Relaxed structures: InGaAl2Sb4

In InGaAl2Sb4, every Sb atom was replaced by N or P. Each began in the structure of InGaAl2Sb4, and the atoms and the lattice relaxed within its symmetry.

InGaAl2Sb4 (P-4m2), relaxed in PBE (VASP):
{"group": "P-4m2", "cell": {"a": 4.475, "c": 12.64}, "sites": [["Al", "2f", 0.5, 0.5, 0.2577], ["Ga", "1d", 0, 0, 0.5], ["In", "1a", 0, 0, 0], ["Sb", "2g", 0, 0.5, 0.3788], ["Sb", "2g", 0, 0.5, 0.8622]]}

InGaAl2N4 (P-4m2), relaxed in PBE (VASP):
{"group": "P-4m2", "cell": {"a": 3.244, "c": 9.223}, "sites": [["Al", "2f", 0.5, 0.5, 0.264], ["Ga", "1d", 0, 0, 0.5], ["In", "1a", 0, 0, 0], ["N", "2g", 0, 0.5, 0.3761], ["N", "2g", 0, 0.5, 0.8466]]}

InGaAl2N4 (P-4m2), relaxed in r2SCAN (VASP):
{"group": "P-4m2", "cell": {"a": 3.216, "c": 9.151}, "sites": [["Al", "2f", 0.5, 0.5, 0.2643], ["Ga", "1d", 0, 0, 0.5], ["In", "1a", 0, 0, 0], ["N", "2g", 0, 0.5, 0.3765], ["N", "2g", 0, 0.5, 0.8466]]}

InGaAl2P4 (P-4m2), relaxed in PBE (VASP):
{"group": "P-4m2", "cell": {"a": 3.967, "c": 11.249}, "sites": [["Al", "2f", 0.5, 0.5, 0.2594], ["Ga", "1d", 0, 0, 0.5], ["In", "1a", 0, 0, 0], ["P", "2g", 0, 0.5, 0.3789], ["P", "2g", 0, 0.5, 0.8585]]}

InGaAl2P4 (P-4m2), relaxed in r2SCAN (VASP):
{"group": "P-4m2", "cell": {"a": 3.936, "c": 11.167}, "sites": [["Al", "2f", 0.5, 0.5, 0.2596], ["Ga", "1d", 0, 0, 0.5], ["In", "1a", 0, 0, 0], ["P", "2g", 0, 0.5, 0.3794], ["P", "2g", 0, 0.5, 0.8586]]}
